Trigonal Mg6Pd2Al from first principles

This crystal was modelled from Mg6Pd2Zn (P-3m1) by replacing Zn by Al.

Method
Structure relaxed by r2SCAN in our DFT code. Relaxed separately: the hybrid HSE06 (our DFT code), PBEsol (our DFT code) and the machine-learned potential PET-MAD-S 1.6.

Computing times, on virtual CPUs of a shared AMD EPYC server
Method | k-points | One run
r2SCAN (our DFT code) | 9×9×4 | 46 s on 1 CPU
r2SCAN (VASP) | 9×9×4 | not given
PBEsol (our DFT code) | 9×9×4 | 40 s on 1 CPU
r2SCAN+SOC (our DFT code) | 9×9×4 | 51 s on 2 CPUs
TM (VASP) | 9×9×4 | not given
HSE06 (our DFT code) | 9×9×4 | 39 s on 8 CPUs
HISS (our DFT code) | 9×9×4 | 42 s on 8 CPUs
PET-MAD-S 1.6 | n/a | under 1 s on 1 CPU
One run is the wall time to compute the 9-atom cell from scratch, at fixed geometry with those k-points, plus any analysis of its bands, orbitals and charges, which differs between methods.

A machine-learned potential finds that this structure, once disturbed, distorts and gains at least 65 meV per atom. HSE06 tends to make a metal's bands too wide and its moments too large, so a GGA is often nearer to measurement. The density of states is a broadened average over interpolated bands, and can be 20% or more from the value at the Fermi level itself.

Structure
The crystal is trigonal (P-3m1). Its primitive cell in extended XYZ format, in Å:
9
Lattice="4.6504 0 0 -2.3252 4.0273 0 0 0 8.6473" pbc="T T T"
Mg 0 0 2.722
Mg 0 0 5.925
Mg 0 2.685 0.907
Mg 2.325 1.342 7.74
Mg 0 2.685 3.871
Mg 2.325 1.342 4.776
Al 0 0 0
Pd 0 2.685 6.643
Pd 2.325 1.342 2.005

Stability
At 0 K, PBEsol finds no imaginary vibration at the zone centre.

Properties
Property | Method and value
Formation energy (eV/atom) | r2SCAN gives −0.310, HSE06 gives −0.371, PBEsol gives −0.293, PET-MAD-S 1.6 gives −0.302
Volume per atom (Å³) | r2SCAN gives 17.99, HSE06 gives 18.21, PBEsol gives 17.86, PET-MAD-S 1.6 gives 17.94
Bulk modulus (GPa) | PBEsol gives 64, PET-MAD-S 1.6 gives 63
Density of states at E_F (states/eV per atom) | r2SCAN gives 0.26, HSE06 gives 0.23, PBEsol gives 0.28
Shear modulus (GPa) | PBEsol gives 25, PET-MAD-S 1.6 gives 24
Debye temperature from elasticity (K) | PBEsol gives 319, PET-MAD-S 1.6 gives 312
Highest phonon at Γ (cm⁻¹) | PBEsol gives 324, PET-MAD-S 1.6 gives 336

It has no band gap in r2SCAN. It has none in HSE06 or HISS either.